Relaxed structures: AgCu3Al6

In AgCu3Al6, one Al atom in 24 (site 4 of 6) was replaced by In or Sn. All runs used one cell of 40 atoms, in which the atoms and the lattice relaxed.

AgCu3Al6 (P3m1), relaxed in SOGGA (VASP):
{"group": "P3m1", "cell": {"a": 4.152, "c": 10.149}, "sites": [["Ag", "1a", 0, 0, 0.0824], ["Al", "1a", 0, 0, 0.334], ["Al", "1a", 0, 0, 0.8189], ["Al", "1b", "1/3", "2/3", 0.5029], ["Al", "1b", "1/3", "2/3", 0.9765], ["Al", "1c", "2/3", "1/3", 0.1849], ["Al", "1c", "2/3", "1/3", 0.6759], ["Cu", "1a", 0, 0, 0.5795], ["Cu", "1c", "2/3", "1/3", 0.427], ["Cu", "1c", "2/3", "1/3", 0.9179]]}

In substituting for Al (site 4 of 6) in AgCu3Al6 (P3m1), 1 in 24, relaxed in r2SCAN (our DFT code):
{"group": "P3m1", "cell": {"a": 8.372, "c": 10.223}, "sites": [["Ag", "1b", "1/3", "2/3", 0.0827], ["Ag", "3d", 0.3331, 0.1666, 0.0851], ["Al", "1a", 0, 0, 0.9769], ["Al", "1b", "1/3", "2/3", 0.3322], ["Al", "1b", "1/3", "2/3", 0.8198], ["Al", "1c", "2/3", "1/3", 0.1845], ["Al", "1c", "2/3", "1/3", 0.6786], ["Al", "3d", 0.0001, 0.5, 0.9768], ["Al", "3d", 0.0002, 0.5001, 0.5026], ["Al", "3d", 0.1668, 0.3337, 0.1832], ["Al", "3d", 0.1693, 0.3387, 0.6746], ["Al", "3d", 0.3331, 0.1665, 0.821], ["Al", "3d", 0.3387, 0.1694, 0.3354], ["Cu", "1b", "1/3", "2/3", 0.5801], ["Cu", "1c", "2/3", "1/3", 0.4267], ["Cu", "1c", "2/3", "1/3", 0.9179], ["Cu", "3d", 0.1666, 0.3331, 0.9145], ["Cu", "3d", 0.1722, 0.3444, 0.4211], ["Cu", "3d", 0.3451, 0.1726, 0.5848], ["In", "1a", 0, 0, 0.5034]]}

In substituting for Al (site 4 of 6) in AgCu3Al6 (P3m1), 1 in 24, relaxed in PBEsol (our DFT code):
{"group": "P3m1", "cell": {"a": 8.365, "c": 10.186}, "sites": [["Ag", "1b", "1/3", "2/3", 0.0813], ["Ag", "3d", 0.333, 0.1665, 0.0838], ["Al", "1a", 0, 0, 0.9767], ["Al", "1b", "1/3", "2/3", 0.3313], ["Al", "1b", "1/3", "2/3", 0.819], ["Al", "1c", "2/3", "1/3", 0.1847], ["Al", "1c", "2/3", "1/3", 0.6795], ["Al", "3d", 0, 0.5, 0.9766], ["Al", "3d", 0.0002, 0.5001, 0.5031], ["Al", "3d", 0.1668, 0.3336, 0.1834], ["Al", "3d", 0.1691, 0.3382, 0.6753], ["Al", "3d", 0.3329, 0.1664, 0.8203], ["Al", "3d", 0.3383, 0.1691, 0.3348], ["Cu", "1b", "1/3", "2/3", 0.5788], ["Cu", "1c", "2/3", "1/3", 0.4279], ["Cu", "1c", "2/3", "1/3", 0.9195], ["Cu", "3d", 0.1665, 0.3331, 0.9161], ["Cu", "3d", 0.1723, 0.3447, 0.4224], ["Cu", "3d", 0.3454, 0.1727, 0.5835], ["In", "1a", 0, 0, 0.5035]]}

In substituting for Al (site 4 of 6) in AgCu3Al6 (P3m1), 1 in 24, relaxed in SOGGA (VASP):
{"group": "P3m1", "cell": {"a": 8.356, "c": 10.148}, "sites": [["Ag", "1b", "1/3", "2/3", 0.0802], ["Ag", "3d", 0.333, 0.1665, 0.0823], ["Al", "1a", 0, 0, 0.977], ["Al", "1b", "1/3", "2/3", 0.3307], ["Al", "1b", "1/3", "2/3", 0.8188], ["Al", "1c", "2/3", "1/3", 0.1845], ["Al", "1c", "2/3", "1/3", 0.6799], ["Al", "3d", 0.0002, 0.5001, 0.503], ["Al", "3d", 0.1668, 0.3335, 0.1835], ["Al", "3d", 0.169, 0.3381, 0.6761], ["Al", "3d", 0.3328, 0.1664, 0.8198], ["Al", "3d", 0.3383, 0.1691, 0.3338], ["Al", "3d", 0.5, 0, 0.9766], ["Cu", "1b", "1/3", "2/3", 0.5778], ["Cu", "1c", "2/3", "1/3", 0.4289], ["Cu", "1c", "2/3", "1/3", 0.921], ["Cu", "3d", 0.1665, 0.3331, 0.9183], ["Cu", "3d", 0.1721, 0.3442, 0.4238], ["Cu", "3d", 0.3449, 0.1724, 0.582], ["In", "1a", 0, 0, 0.5035]]}

In substituting for Al (site 4 of 6) in AgCu3Al6 (P3m1), 1 in 24, relaxed in HSE06 (our DFT code):
{"group": "P3m1", "cell": {"a": 8.434, "c": 10.239}, "sites": [["Ag", "1b", "1/3", "2/3", 0.0808], ["Ag", "3d", 0.3327, 0.1663, 0.0833], ["Al", "1a", 0, 0, 0.9768], ["Al", "1b", "1/3", "2/3", 0.3305], ["Al", "1b", "1/3", "2/3", 0.819], ["Al", "1c", "2/3", "1/3", 0.1848], ["Al", "1c", "2/3", "1/3", 0.6801], ["Al", "3d", 0.0002, 0.5001, 0.5023], ["Al", "3d", 0.1669, 0.3338, 0.184], ["Al", "3d", 0.1692, 0.3384, 0.6761], ["Al", "3d", 0.3332, 0.1666, 0.82], ["Al", "3d", 0.3385, 0.1693, 0.3338], ["Al", "3d", 0.5, 0, 0.9773], ["Cu", "1b", "1/3", "2/3", 0.5785], ["Cu", "1c", "2/3", "1/3", 0.4279], ["Cu", "1c", "2/3", "1/3", 0.9203], ["Cu", "3d", 0.1665, 0.333, 0.9168], ["Cu", "3d", 0.1723, 0.3447, 0.423], ["Cu", "3d", 0.3454, 0.1727, 0.5829], ["In", "1a", 0, 0, 0.503]]}

Sn substituting for Al (site 4 of 6) in AgCu3Al6 (P3m1), 1 in 24, relaxed in r2SCAN (our DFT code):
{"group": "P3m1", "cell": {"a": 8.388, "c": 10.233}, "sites": [["Ag", "1b", "1/3", "2/3", 0.0833], ["Ag", "3d", 0.3316, 0.1658, 0.0845], ["Al", "1a", 0, 0, 0.9752], ["Al", "1b", "1/3", "2/3", 0.3319], ["Al", "1b", "1/3", "2/3", 0.8208], ["Al", "1c", "2/3", "1/3", 0.1827], ["Al", "1c", "2/3", "1/3", 0.6787], ["Al", "3d", 0.0002, 0.5001, 0.503], ["Al", "3d", 0.1671, 0.3343, 0.1827], ["Al", "3d", 0.1699, 0.3397, 0.6757], ["Al", "3d", 0.3338, 0.1669, 0.8212], ["Al", "3d", 0.34, 0.17, 0.3346], ["Al", "3d", 0.5, 0.0001, 0.9771], ["Cu", "1b", "1/3", "2/3", 0.58], ["Cu", "1c", "2/3", "1/3", 0.4265], ["Cu", "1c", "2/3", "1/3", 0.9171], ["Cu", "3d", 0.1663, 0.3327, 0.9154], ["Cu", "3d", 0.1729, 0.3458, 0.4201], ["Cu", "3d", 0.3467, 0.1733, 0.5856], ["Sn", "1a", 0, 0, 0.5039]]}

Sn substituting for Al (site 4 of 6) in AgCu3Al6 (P3m1), 1 in 24, relaxed in PBEsol (our DFT code):
{"group": "P3m1", "cell": {"a": 8.384, "c": 10.196}, "sites": [["Ag", "1b", "1/3", "2/3", 0.0818], ["Ag", "3d", 0.3318, 0.1659, 0.0834], ["Al", "1a", 0, 0, 0.9753], ["Al", "1b", "1/3", "2/3", 0.3309], ["Al", "1b", "1/3", "2/3", 0.8198], ["Al", "1c", "2/3", "1/3", 0.1834], ["Al", "1c", "2/3", "1/3", 0.68], ["Al", "3d", 0, 0.5, 0.9769], ["Al", "3d", 0.0004, 0.5002, 0.5033], ["Al", "3d", 0.167, 0.3341, 0.183], ["Al", "3d", 0.1697, 0.3395, 0.676], ["Al", "3d", 0.3334, 0.1667, 0.8205], ["Al", "3d", 0.3396, 0.1698, 0.3342], ["Cu", "1b", "1/3", "2/3", 0.5786], ["Cu", "1c", "2/3", "1/3", 0.4282], ["Cu", "1c", "2/3", "1/3", 0.9192], ["Cu", "3d", 0.1663, 0.3327, 0.9167], ["Cu", "3d", 0.1732, 0.3464, 0.4213], ["Cu", "3d", 0.3477, 0.1739, 0.5843], ["Sn", "1a", 0, 0, 0.5043]]}

Sn substituting for Al (site 4 of 6) in AgCu3Al6 (P3m1), 1 in 24, relaxed in SOGGA (VASP):
{"group": "P3m1", "cell": {"a": 8.371, "c": 10.158}, "sites": [["Ag", "1b", "1/3", "2/3", 0.0809], ["Ag", "3d", 0.3316, 0.1658, 0.0818], ["Al", "1a", 0, 0, 0.9751], ["Al", "1b", "1/3", "2/3", 0.3305], ["Al", "1b", "1/3", "2/3", 0.8197], ["Al", "1c", "2/3", "1/3", 0.1829], ["Al", "1c", "2/3", "1/3", 0.68], ["Al", "3d", 0.0002, 0.5001, 0.5033], ["Al", "3d", 0.167, 0.334, 0.1832], ["Al", "3d", 0.1697, 0.3393, 0.677], ["Al", "3d", 0.3334, 0.1667, 0.8199], ["Al", "3d", 0.3395, 0.1698, 0.3331], ["Al", "3d", 0.5, 0.0001, 0.9769], ["Cu", "1b", "1/3", "2/3", 0.5776], ["Cu", "1c", "2/3", "1/3", 0.4288], ["Cu", "1c", "2/3", "1/3", 0.9204], ["Cu", "3d", 0.1664, 0.3327, 0.919], ["Cu", "3d", 0.1728, 0.3457, 0.4229], ["Cu", "3d", 0.3468, 0.1734, 0.5827], ["Sn", "1a", 0, 0, 0.5044]]}

Sn substituting for Al (site 4 of 6) in AgCu3Al6 (P3m1), 1 in 24, relaxed in HSE06 (our DFT code):
{"group": "P3m1", "cell": {"a": 8.448, "c": 10.261}, "sites": [["Ag", "1b", "1/3", "2/3", 0.0817], ["Ag", "3d", 0.331, 0.1655, 0.0827], ["Al", "1a", 0, 0, 0.9748], ["Al", "1b", "1/3", "2/3", 0.3302], ["Al", "1b", "1/3", "2/3", 0.8199], ["Al", "1c", "2/3", "1/3", 0.1833], ["Al", "1c", "2/3", "1/3", 0.6804], ["Al", "3d", 0.0004, 0.5002, 0.5026], ["Al", "3d", 0.1673, 0.3345, 0.1835], ["Al", "3d", 0.1696, 0.3392, 0.677], ["Al", "3d", 0.3342, 0.1671, 0.8203], ["Al", "3d", 0.3395, 0.1697, 0.333], ["Al", "3d", 0.5, 0, 0.9777], ["Cu", "1b", "1/3", "2/3", 0.5783], ["Cu", "1c", "2/3", "1/3", 0.4282], ["Cu", "1c", "2/3", "1/3", 0.9195], ["Cu", "3d", 0.1663, 0.3326, 0.9175], ["Cu", "3d", 0.1732, 0.3464, 0.4217], ["Cu", "3d", 0.3476, 0.1738, 0.5839], ["Sn", "1a", 0, 0, 0.504]]}
